Relaxed structures: RuPt2CuAl8

One point defect at a time was put into RuPt2CuAl8: Pt vacancy (next to 8 Al and 2 Cu); Ru-on-Pt antisite (next to 8 Al and 2 Cu). The perfect cell has 24 atoms. Its lattice was held, and the atoms relaxed.

RuPt2CuAl8 (P422), relaxed in r2SCAN (our DFT code):
{"group": "P422", "cell": {"a": 5.96, "c": 5.294}, "sites": [["Al", "8p", 0.1729, 0.3338, 0.7482], ["Cu", "1a", 0, 0, 0], ["Pt", "1b", 0, 0, 0.5], ["Pt", "1c", 0.5, 0.5, 0], ["Ru", "1d", 0.5, 0.5, 0.5]]}

RuPt2CuAl8 (P422), relaxed in PBEsol (our DFT code):
{"group": "P422", "cell": {"a": 5.967, "c": 5.265}, "sites": [["Al", "8p", 0.1701, 0.337, 0.7475], ["Cu", "1a", 0, 0, 0], ["Pt", "1b", 0, 0, 0.5], ["Pt", "1c", 0.5, 0.5, 0], ["Ru", "1d", 0.5, 0.5, 0.5]]}

RuPt2CuAl8 (P422), relaxed in LDA (VASP):
{"group": "P422", "cell": {"a": 5.928, "c": 5.246}, "sites": [["Al", "8p", 0.1699, 0.3367, 0.7479], ["Cu", "1a", 0, 0, 0], ["Pt", "1b", 0, 0, 0.5], ["Pt", "1c", 0.5, 0.5, 0], ["Ru", "1d", 0.5, 0.5, 0.5]]}

RuPt2CuAl8 (P422), relaxed in r2SCAN-L (VASP):
{"group": "P422", "cell": {"a": 5.953, "c": 5.339}, "sites": [["Al", "8p", 0.1713, 0.335, 0.7487], ["Cu", "1a", 0, 0, 0], ["Pt", "1b", 0, 0, 0.5], ["Pt", "1c", 0.5, 0.5, 0], ["Ru", "1d", 0.5, 0.5, 0.5]]}

A neutral Pt vacancy (next to 8 Al and 2 Cu) in RuPt2CuAl8 (P422), 24-atom cell, relaxed in r2SCAN (our DFT code):
{"group": "I422", "cell": {"a": 8.428, "c": 10.588}, "sites": [["Al", "16k", 0.0693, 0.2479, 0.8751], ["Al", "16k", 0.081, 0.2529, 0.3771], ["Cu", "4e", 0, 0, 0.2443], ["Pt", "2b", 0, 0, 0.5], ["Pt", "4d", 0, 0.5, 0.25], ["Ru", "4c", 0, 0.5, 0]]}

A neutral Pt vacancy (next to 8 Al and 2 Cu) in RuPt2CuAl8 (P422), 24-atom cell, relaxed in PBEsol (our DFT code):
{"group": "I422", "cell": {"a": 8.439, "c": 10.53}, "sites": [["Al", "16k", 0.0737, 0.2483, 0.8753], ["Al", "16k", 0.0843, 0.2528, 0.3772], ["Cu", "4e", 0, 0, 0.2442], ["Pt", "2b", 0, 0, 0.5], ["Pt", "4d", 0, 0.5, 0.25], ["Ru", "4c", 0, 0.5, 0]]}

A neutral Pt vacancy (next to 8 Al and 2 Cu) in RuPt2CuAl8 (P422), 24-atom cell, relaxed in r2SCAN-L (VASP):
{"group": "I422", "cell": {"a": 8.419, "c": 10.678}, "sites": [["Al", "16k", 0.0675, 0.2467, 0.8759], ["Al", "16k", 0.0822, 0.2531, 0.3771], ["Cu", "4e", 0, 0, 0.2445], ["Pt", "2b", 0, 0, 0.5], ["Pt", "4d", 0, 0.5, 0.25], ["Ru", "4c", 0, 0.5, 0]]}

A neutral Ru-on-Pt antisite (next to 8 Al and 2 Cu) in RuPt2CuAl8 (P422), 24-atom cell, relaxed in r2SCAN (our DFT code):
{"group": "I422", "cell": {"a": 8.428, "c": 10.588}, "sites": [["Al", "16k", 0.0716, 0.2534, 0.3751], ["Al", "16k", 0.0751, 0.2496, 0.8784], ["Cu", "4e", 0, 0, 0.2508], ["Pt", "2b", 0, 0, 0.5], ["Pt", "4d", 0, 0.5, 0.25], ["Ru", "2a", 0, 0, 0], ["Ru", "4c", 0, 0.5, 0]]}

A neutral Ru-on-Pt antisite (next to 8 Al and 2 Cu) in RuPt2CuAl8 (P422), 24-atom cell, relaxed in PBEsol (our DFT code):
{"group": "I422", "cell": {"a": 8.439, "c": 10.53}, "sites": [["Al", "16k", 0.0772, 0.2536, 0.3756], ["Al", "16k", 0.0789, 0.2497, 0.8787], ["Cu", "4e", 0, 0, 0.251], ["Pt", "2b", 0, 0, 0.5], ["Pt", "4d", 0, 0.5, 0.25], ["Ru", "2a", 0, 0, 0], ["Ru", "4c", 0, 0.5, 0]]}

A neutral Ru-on-Pt antisite (next to 8 Al and 2 Cu) in RuPt2CuAl8 (P422), 24-atom cell, relaxed in LDA (VASP):
{"group": "I422", "cell": {"a": 8.384, "c": 10.492}, "sites": [["Al", "16k", 0.0769, 0.2534, 0.3755], ["Al", "16k", 0.0786, 0.2494, 0.8786], ["Cu", "4e", 0, 0, 0.2509], ["Pt", "2b", 0, 0, 0.5], ["Pt", "4d", 0, 0.5, 0.25], ["Ru", "2a", 0, 0, 0], ["Ru", "4c", 0, 0.5, 0]]}

A neutral Ru-on-Pt antisite (next to 8 Al and 2 Cu) in RuPt2CuAl8 (P422), 24-atom cell, relaxed in r2SCAN-L (VASP):
{"group": "I422", "cell": {"a": 8.419, "c": 10.678}, "sites": [["Al", "16k", 0.0699, 0.2529, 0.3748], ["Al", "16k", 0.0756, 0.2495, 0.8787], ["Cu", "4e", 0, 0, 0.2501], ["Pt", "2b", 0, 0, 0.5], ["Pt", "4d", 0, 0.5, 0.25], ["Ru", "2a", 0, 0, 0], ["Ru", "4c", 0, 0.5, 0]]}
